Relaxed structures: Pb2HgS2Se

In Pb2HgS2Se, every Hg atom was replaced by Be, Mg, Zn or Cd. Each began in the structure of Pb2HgS2Se, and the atoms and the lattice relaxed within its symmetry.

Pb2MgS2Se (P3m1), relaxed in PBEsol (GPAW):
{"group": "P3m1", "cell": {"a": 4.046, "c": 10.075}, "sites": [["Mg", "1a", 0, 0, 0.0109], ["Pb", "1b", "1/3", "2/3", 0.3239], ["Pb", "1c", "2/3", "1/3", 0.6715], ["S", "1a", 0, 0, 0.4943], ["S", "1c", "2/3", "1/3", 0.1395], ["Se", "1b", "1/3", "2/3", 0.86]]}

Pb2ZnS2Se (P3m1), unstable to distortion according to a learned potential, relaxed in PBEsol (GPAW):
{"group": "P3m1", "cell": {"a": 3.996, "c": 9.945}, "sites": [["Pb", "1b", "1/3", "2/3", 0.3167], ["Pb", "1c", "2/3", "1/3", 0.6724], ["S", "1a", 0, 0, 0.4969], ["S", "1c", "2/3", "1/3", 0.1366], ["Se", "1b", "1/3", "2/3", 0.8719], ["Zn", "1a", 0, 0, 0.0056]]}

Pb2CdS2Se (P3m1), relaxed in PBEsol (GPAW):
{"group": "P3m1", "cell": {"a": 4.104, "c": 10.016}, "sites": [["Cd", "1a", 0, 0, 0.01], ["Pb", "1b", "1/3", "2/3", 0.3249], ["Pb", "1c", "2/3", "1/3", 0.6686], ["S", "1a", 0, 0, 0.4945], ["S", "1c", "2/3", "1/3", 0.147], ["Se", "1b", "1/3", "2/3", 0.855]]}
